Crystal record: Hf4AgIn3 (I4/mmm)

The starting structure is a calculated one from the Alexandria database (agm006077599).

Structure relaxed by r2SCAN in the program VASP. Also run on that structure: vdW-DF-cx (VASP). Relaxed separately: PBEsol (GPAW) and the machine-learned potential PET-OMat-S.

Computing times, on virtual CPUs of a shared AMD EPYC server
Method | k-points | One run
r2SCAN (VASP) | 9×9×9 | not given
r2SCAN (GPAW) | 9×9×9 | 14 min on 8 CPUs
PBEsol (GPAW) | 9×9×9 | 3 min on 8 CPUs
vdW-DF-cx (VASP) | 9×9×9 | not given
mBEEF (VASP) | 9×9×9 | not given
PET-OMat-S | n/a | under 1 s on 1 CPU
One run is the wall time to compute the 8-atom cell from scratch, at fixed geometry with those k-points, plus any analysis of its bands, orbitals and charges, which differs between methods.

The density of states is a broadened average over interpolated bands, and can be 20% or more from the value at the Fermi level itself.

The crystal is tetragonal, I4/mmm (No. 139), with a = 4.348 Å, c = 17.539 Å. Its sites are Ag 2a (0, 0, 0); In 2b (0, 0, 1/2), 4e (0, 0, 0.2501); Hf 8g (0, 1/2, 0.1231).

Property | r2SCAN | PBEsol | PET-OMat-S | vdW-DF-cx
Formation energy (eV/atom) | −0.173 | −0.195 | −0.110 | n/a
Volume per atom (Å³) | 20.73 | 20.21 | 21.10 | n/a
Bulk modulus (GPa) | n/a | n/a | 100 | n/a
Density of states at E_F (states/eV per atom) | 0.68 | 0.75 | n/a | 0.77

It has no band gap in r2SCAN, and the states at the Fermi level are mainly Hf d.

At 0 K, PET-OMat-S finds no imaginary vibration in a supercell of 32 atoms.